Relaxed structures: NaBa2Fe2N3

In NaBa2Fe2N3, every Ba atom was replaced by Ca, Sr or Pb. Each began in the structure of NaBa2Fe2N3, and the atoms and the lattice relaxed within its symmetry.

NaBa2Fe2N3 (C2/c), spin-polarized, relaxed in r2SCAN (VASP):
{"group": "C2/c", "cell": {"a": 6.786, "b": 11.845, "c": 7.222, "beta": 90.05}, "sites": [["Ba", "8f", 0.2485, 0.4352, 0.4003], ["Fe", "8f", 0.1294, 0.2925, 0.8945], ["N", "4e", 0, 0.4003, 0.75], ["N", "8f", 0.1604, 0.1395, 0.9658], ["Na", "4e", 0, 0.1926, 0.25]]}

NaBa2Fe2N3 (C2/c), spin-polarized, relaxed in PBEsol (VASP):
{"group": "C2/c", "cell": {"a": 6.651, "b": 11.641, "c": 7.091, "beta": 91.43}, "sites": [["Ba", "8f", 0.2452, 0.4336, 0.4043], ["Fe", "8f", 0.1319, 0.2927, 0.8951], ["N", "4e", 0, 0.3996, 0.75], ["N", "8f", 0.1657, 0.1404, 0.9599], ["Na", "4e", 0, 0.1932, 0.25]]}

NaCa2Fe2N3 (started in Cc), spin-polarized, relaxed in PBEsol (VASP):
{"group": "C2/c", "cell": {"a": 6.14, "b": 10.739, "c": 6.828, "beta": 91.12}, "sites": [["Ca", "8f", 0.2493, 0.0633, 0.6056], ["Fe", "8f", 0.1207, 0.2961, 0.8982], ["N", "4e", 0, 0.4203, 0.75], ["N", "8f", 0.161, 0.1288, 0.9475], ["Na", "4e", 0, 0.1828, 0.25]]}

NaSr2Fe2N3 (started in Cc), spin-polarized, relaxed in PBEsol (VASP):
{"group": "C2/c", "cell": {"a": 6.401, "b": 11.214, "c": 6.941, "beta": 90.89}, "sites": [["Fe", "8f", 0.1266, 0.2942, 0.896], ["N", "4e", 0, 0.4102, 0.75], ["N", "8f", 0.164, 0.1348, 0.9534], ["Na", "4e", 0, 0.1888, 0.25], ["Sr", "8f", 0.2475, 0.4345, 0.4008]]}

NaPb2Fe2N3 (C2/c), unstable to distortion according to a learned potential, relaxed in PBEsol (VASP):
{"group": "C2/c", "cell": {"a": 6.273, "b": 12.482, "c": 7.679, "beta": 105.25}, "sites": [["Fe", "8f", 0.1144, 0.2574, 0.5734], ["N", "4e", 0, 0.2815, 0.75], ["N", "8f", 0.233, 0.3568, 0.4601], ["Na", "4e", 0, 0.1024, 0.25], ["Pb", "8f", 0.2257, 0.3763, 0.1182]]}

NaSr2Fe2N3 (Cc), held on the lattice of NaBa2Fe2N3, spin-polarized, relaxed in r2SCAN (VASP):
{"group": "Cc", "cell": {"a": 6.786, "b": 11.843, "c": 7.223, "beta": 90.05}, "sites": [["Fe", "4a", 0.1258, 0.294, 0.8967], ["Fe", "4a", 0.3742, 0.206, 0.1032], ["N", "4a", 0.1613, 0.1376, 0.9594], ["N", "4a", 0.3387, 0.3624, 0.0406], ["N", "4a", 0.4998, 0.0953, 0.2502], ["Na", "4a", 0.0001, 0.1958, 0.25], ["Sr", "4a", 0.2489, 0.0569, 0.608], ["Sr", "4a", 0.2512, 0.4431, 0.3918]]}

NaSr2Fe2N3 (Cc), held on the lattice of NaBa2Fe2N3, spin-polarized, relaxed in PBEsol (VASP):
{"group": "Cc", "cell": {"a": 6.652, "b": 11.641, "c": 7.091, "beta": 91.42}, "sites": [["Fe", "4a", 0.1284, 0.2932, 0.8963], ["Fe", "4a", 0.3717, 0.2068, 0.1037], ["N", "4a", 0.1673, 0.138, 0.9551], ["N", "4a", 0.3327, 0.362, 0.0449], ["N", "4a", 0.4999, 0.0958, 0.2501], ["Na", "4a", 0, 0.1952, 0.25], ["Sr", "4a", 0.2473, 0.4414, 0.3954], ["Sr", "4a", 0.2527, 0.0586, 0.6046]]}
